Relaxed structures: AgCu7

In AgCu7, every Ag atom was replaced by Al, Co or Rh. Each began in the structure of AgCu7, and the atoms and the lattice relaxed within its symmetry.

AlCu7 (P2/m), relaxed in PBEsol (VASP):
{"group": "P2/m", "cell": {"a": 4.364, "b": 2.597, "c": 8.439, "beta": 101.17}, "sites": [["Al", "1g", 0.5, 0, 0.5], ["Cu", "1a", 0, 0, 0], ["Cu", "1e", 0.5, 0.5, 0], ["Cu", "1f", 0, 0.5, 0.5], ["Cu", "2m", 0.2481, 0, 0.7529], ["Cu", "2n", 0.2506, 0.5, 0.2469]]}

CoCu7 (P2/m), held on the lattice of AgCu7, spin-polarized, relaxed in PBEsol (VASP):
{"group": "P2/m", "cell": {"a": 4.444, "b": 2.603, "c": 8.514, "beta": 100.78}, "sites": [["Co", "1g", 0.5, 0, 0.5], ["Cu", "1a", 0, 0, 0], ["Cu", "1e", 0.5, 0.5, 0], ["Cu", "1f", 0, 0.5, 0.5], ["Cu", "2m", 0.2514, 0, 0.7488], ["Cu", "2n", 0.2514, 0.5, 0.2526]]}
